Relaxed structures: Pb3Hg3S2Se4

In Pb3Hg3S2Se4, every Hg atom was replaced by Be, Mg or Zn. Each began in the structure of Pb3Hg3S2Se4, and the atoms and the lattice relaxed within its symmetry.

Pb3Hg3S2Se4 (P4mm), unstable to distortion according to a learned potential, relaxed in WC (SIESTA):
{"group": "P4mm", "cell": {"a": 4.161, "c": 17.363}, "sites": [["Hg", "1a", 0, 0, 0.3223], ["Hg", "1a", 0, 0, 0.9975], ["Hg", "1b", 0.5, 0.5, 0.8384], ["Pb", "1a", 0, 0, 0.6784], ["Pb", "1b", 0.5, 0.5, 0.1619], ["Pb", "1b", 0.5, 0.5, 0.501], ["S", "1a", 0, 0, 0.1589], ["S", "1a", 0, 0, 0.8427], ["Se", "1a", 0, 0, 0.4945], ["Se", "1b", 0.5, 0.5, 0.3315], ["Se", "1b", 0.5, 0.5, 0.6806], ["Se", "1b", 0.5, 0.5, 0.9923]]}

Pb3Be3S2Se4 (P4mm), unstable to distortion according to a learned potential, relaxed in PBE (GPAW):
{"group": "P4mm", "cell": {"a": 4.022, "c": 17.544}, "sites": [["Be", "1a", 0, 0, 0.3247], ["Be", "1a", 0, 0, 0.95], ["Be", "1b", 0.5, 0.5, 0.8492], ["Pb", "1a", 0, 0, 0.6759], ["Pb", "1b", 0.5, 0.5, 0.1723], ["Pb", "1b", 0.5, 0.5, 0.4964], ["S", "1a", 0, 0, 0.2071], ["S", "1a", 0, 0, 0.8394], ["Se", "1a", 0, 0, 0.4537], ["Se", "1b", 0.5, 0.5, 0.334], ["Se", "1b", 0.5, 0.5, 0.7235], ["Se", "1b", 0.5, 0.5, 0.9738]]}

Pb3Zn3S2Se4 (P4mm), unstable to distortion according to a learned potential, relaxed in WC (SIESTA):
{"group": "P4mm", "cell": {"a": 4.089, "c": 16.865}, "sites": [["Pb", "1a", 0, 0, 0.6769], ["Pb", "1b", 0.5, 0.5, 0.1628], ["Pb", "1b", 0.5, 0.5, 0.5018], ["S", "1a", 0, 0, 0.1699], ["S", "1a", 0, 0, 0.8461], ["Se", "1a", 0, 0, 0.4741], ["Se", "1b", 0.5, 0.5, 0.3316], ["Se", "1b", 0.5, 0.5, 0.6982], ["Se", "1b", 0.5, 0.5, 0.9894], ["Zn", "1a", 0, 0, 0.3174], ["Zn", "1a", 0, 0, 0.9874], ["Zn", "1b", 0.5, 0.5, 0.8442]]}
